Relaxed structures: Ca2Pd4AgSb3

The amount of In in Ca2Pd4AgSb3 was varied, by putting it in place of one Pd atom (site 1 of 3) in cells of 20 and 10 atoms. In each cell the atoms and the lattice relaxed.

Ca2Pd4AgSb3 (P-4m2), relaxed in vdW-DF3-opt1 (Quantum ESPRESSO):
{"group": "P-4m2", "cell": {"a": 4.445, "c": 10.902}, "sites": [["Ag", "1c", 0.5, 0.5, 0.5], ["Ca", "2g", 0, 0.5, 0.7503], ["Pd", "1a", 0, 0, 0], ["Pd", "1b", 0.5, 0.5, 0], ["Pd", "2g", 0, 0.5, 0.3641], ["Sb", "1d", 0, 0, 0.5], ["Sb", "2g", 0, 0.5, 0.132]]}

Ca2Pd4AgSb3 (P-4m2), relaxed in vdW-DF (SIESTA):
{"group": "P-4m2", "cell": {"a": 4.594, "c": 11.223}, "sites": [["Ag", "1c", 0.5, 0.5, 0.5], ["Ca", "2g", 0, 0.5, 0.754], ["Pd", "1a", 0, 0, 0], ["Pd", "1b", 0.5, 0.5, 0], ["Pd", "2g", 0, 0.5, 0.3642], ["Sb", "1d", 0, 0, 0.5], ["Sb", "2g", 0, 0.5, 0.132]]}

In substituting for Pd (site 1 of 3) in Ca2Pd4AgSb3 (P-4m2), 12.5% In, relaxed in r2SCAN (VASP):
{"group": "I-42m", "cell": {"a": 6.253, "c": 22.844}, "sites": [["Ag", "4d", 0, 0.5, 0.25], ["Ca", "8i", 0.2455, 0.2455, 0.131], ["In", "2a", 0, 0, 0], ["Pd", "2b", 0, 0, 0.5], ["Pd", "4c", 0, 0.5, 0], ["Pd", "8i", 0.2477, 0.2477, 0.8176], ["Sb", "4e", 0, 0, 0.2505], ["Sb", "8i", 0.234, 0.234, 0.4288]]}

In substituting for Pd (site 1 of 3) in Ca2Pd4AgSb3 (P-4m2), 12.5% In, relaxed in PBEsol (VASP):
{"group": "I-42m", "cell": {"a": 6.144, "c": 22.99}, "sites": [["Ag", "4d", 0, 0.5, 0.25], ["Ca", "8i", 0.2444, 0.2444, 0.1318], ["In", "2a", 0, 0, 0], ["Pd", "2b", 0, 0, 0.5], ["Pd", "4c", 0, 0.5, 0], ["Pd", "8i", 0.2476, 0.2476, 0.8187], ["Sb", "4e", 0, 0, 0.2506], ["Sb", "8i", 0.2328, 0.2328, 0.4286]]}

In substituting for Pd (site 1 of 3) in Ca2Pd4AgSb3 (P-4m2), 12.5% In, relaxed in vdW-DF3-opt1 (Quantum ESPRESSO):
{"group": "I-42m", "cell": {"a": 6.116, "c": 23.402}, "sites": [["Ag", "4d", 0, 0.5, 0.25], ["Ca", "8i", 0.2445, 0.2445, 0.1325], ["In", "2a", 0, 0, 0], ["Pd", "2b", 0, 0, 0.5], ["Pd", "4c", 0, 0.5, 0], ["Pd", "8i", 0.2467, 0.2467, 0.82], ["Sb", "4e", 0, 0, 0.2507], ["Sb", "8i", 0.2329, 0.2329, 0.4284]]}

In substituting for Pd (site 1 of 3) in Ca2Pd4AgSb3 (P-4m2), 12.5% In, relaxed in vdW-DF (SIESTA):
{"group": "I-42m", "cell": {"a": 6.306, "c": 24.267}, "sites": [["Ag", "4d", 0, 0.5, 0.25], ["Ca", "8i", 0.2453, 0.2453, 0.1335], ["In", "2a", 0, 0, 0], ["Pd", "2b", 0, 0, 0.5], ["Pd", "4c", 0, 0.5, 0], ["Pd", "8i", 0.2436, 0.2436, 0.8205], ["Sb", "4e", 0, 0, 0.2517], ["Sb", "8i", 0.2332, 0.2332, 0.4283]]}

In substituting for Pd (site 1 of 3) in Ca2Pd4AgSb3 (P-4m2), 25% In, relaxed in r2SCAN (VASP):
10
Lattice="0 4.317 0 -4.317 0 0 0 0 12.2241" pbc="T T T"
In 0 0 0
Pd -2.159 2.159 0
Sb -2.159 0 1.863
Ca 0 2.159 3.34
Pd -2.159 0 4.42
Sb 0 0 6.112
Ag -2.159 2.159 6.112
Pd 0 2.159 7.804
Ca -2.159 0 8.884
Sb 0 2.159 10.361

In substituting for Pd (site 1 of 3) in Ca2Pd4AgSb3 (P-4m2), 25% In, relaxed in PBEsol (VASP):
10
Lattice="0 4.2558 0 -4.2558 0 0 0 0 12.2139" pbc="T T T"
In 0 0 0
Pd -2.128 2.128 0
Sb -2.128 0 1.865
Ca 0 2.128 3.354
Pd -2.128 0 4.409
Sb 0 0 6.107
Ag -2.128 2.128 6.107
Pd 0 2.128 7.805
Ca -2.128 0 8.86
Sb 0 2.128 10.349

In substituting for Pd (site 1 of 3) in Ca2Pd4AgSb3 (P-4m2), 25% In, relaxed in vdW-DF3-opt1 (Quantum ESPRESSO):
10
Lattice="0 4.2536 0 -4.2536 0 0 0 0 12.3453" pbc="T T T"
In 0 0 0
Pd -2.127 2.127 0
Sb -2.127 0 1.886
Ca 0 2.127 3.399
Pd -2.127 0 4.442
Sb 0 0 6.173
Ag -2.127 2.127 6.173
Pd 0 2.127 7.903
Ca -2.127 0 8.946
Sb 0 2.127 10.459

In substituting for Pd (site 1 of 3) in Ca2Pd4AgSb3 (P-4m2), 25% In, relaxed in vdW-DF (SIESTA):
10
Lattice="0 4.4052 0 -4.4052 0 0 0 0 12.7554" pbc="T T T"
In 0 0 0
Pd -2.203 2.203 0
Sb -2.203 0 1.954
Ca 0 2.203 3.564
Pd -2.203 0 4.592
Sb 0 0 6.378
Ag -2.203 2.203 6.378
Pd 0 2.203 8.164
Ca -2.203 0 9.191
Sb 0 2.203 10.802
